Relaxed structures: Al6Se5S

Biaxial strain was applied to a sheet of Al6Se5S in its plane. Positive strain is tensile. Only the atoms relaxed in the strained cells.

A sheet of Al6Se5S, +0.5% biaxial strain in its plane, relaxed in PBEsol (GPAW):
12
Lattice="6.4246 -0.0006 0 -3.2117 5.5642 0 0 0 17.9752" pbc="T T F"
Se 2.146 0.007 6.542
Se -1.066 1.862 6.542
Se 2.146 3.716 6.489
Al 1.085 1.879 7.708
Al 4.267 3.716 7.708
Al 1.086 5.553 7.708
Al 1.104 1.911 10.288
Al 4.23 3.716 10.288
Al 1.104 5.521 10.288
S 2.146 3.716 11.332
Se 2.146 0.007 11.45
Se -1.066 1.862 11.45

A sheet of Al6Se5S, +1% biaxial strain in its plane, relaxed in PBEsol (GPAW):
12
Lattice="6.4565 -0.0006 0 -3.2277 5.5918 0 0 0 17.9752" pbc="T T F"
Se 2.157 3.735 6.498
Se 2.156 0.007 6.551
Se -1.072 1.871 6.551
Al 1.091 1.889 7.709
Al 4.288 3.734 7.709
Al 1.091 5.581 7.709
Al 1.11 1.921 10.287
Al 4.251 3.735 10.287
Al 1.11 5.548 10.287
S 2.157 3.735 11.324
Se 2.156 0.007 11.44
Se -1.072 1.871 11.44

A sheet of Al6Se5S, +2% biaxial strain in its plane, relaxed in PBEsol (GPAW):
12
Lattice="6.5205 -0.0006 0 -3.2597 5.6472 0 0 0 17.9752" pbc="T T F"
Se 2.178 3.772 6.515
Se 2.178 0.007 6.57
Se -1.082 1.89 6.57
Al 1.102 1.907 7.71
Al 4.331 3.771 7.71
Al 1.102 5.636 7.71
Al 1.121 1.941 10.286
Al 4.292 3.771 10.286
Al 1.122 5.602 10.286
S 2.178 3.772 11.307
Se 2.178 0.007 11.421
Se -1.082 1.89 11.421
